Hf2CSb (P63/mmc)

The starting structure is a calculated one, made by putting other elements into a structure from the Materials Project or the Crystallography Open Database and relaxing it with the learned potential PET-OMat.

The geometry is from r2SCAN (our DFT code, 500 eV cutoff) under symmetry constraints. Values from PBEsol (our DFT code) and the machine-learned potential PET-OMat-S follow a separate relaxation.

Computing times, on virtual CPUs of a shared AMD EPYC server
Method | k-points | One run
r2SCAN (our DFT code) | 12×12×3 | 49 s on 1 CPU
r2SCAN (VASP) | 12×12×3 | not given
PBEsol (our DFT code) | 12×12×3 | 35 s on 1 CPU
r2SCAN+SOC (our DFT code) | 12×12×3 | 65 s on 2 CPUs
HSE06 (our DFT code) | 11×11×3 | 62 s on 8 CPUs
PET-OMat-S | n/a | under 1 s on 1 CPU
One run is the wall time to compute the 8-atom cell from scratch, at fixed geometry with those k-points, plus any analysis of its bands, orbitals and charges, which differs between methods.

The formation energy's elemental references include diamond-cubic C. The density of states is a broadened average over interpolated bands, and can be 20% or more from the value at the Fermi level itself.

Property | Method and value
Formation energy (eV/atom) | r2SCAN gives −0.856, PBEsol gives −0.824, PET-OMat-S gives −0.776
Volume per atom (Å³) | r2SCAN gives 17.34, PBEsol gives 16.92, PET-OMat-S gives 17.48
Bulk modulus (GPa) | PBEsol gives 154, PET-OMat-S gives 145
Density of states at E_F (states/eV per atom) | r2SCAN gives 0.44, PBEsol gives 0.45
Highest phonon at Γ (cm⁻¹) | PBEsol gives 581, PET-OMat-S gives 558

It has no band gap in r2SCAN, and the states at the Fermi level are mainly Hf d and Sb p. It has none in HSE06 either.

At 0 K, PBEsol finds no imaginary vibration at the zone centre.

The crystal is hexagonal (P63/mmc). Its primitive cell in extended XYZ format, in Å:
8
Lattice="3.4239 0 0 -1.712 2.9652 0 0 0 13.6663" pbc="T T T"
C 0 0 0
C 0 0 6.833
Sb 0 1.977 3.417
Sb 1.712 0.988 10.25
Hf 0 1.977 8.026
Hf 1.712 0.988 5.641
Hf 1.712 0.988 1.192
Hf 0 1.977 12.474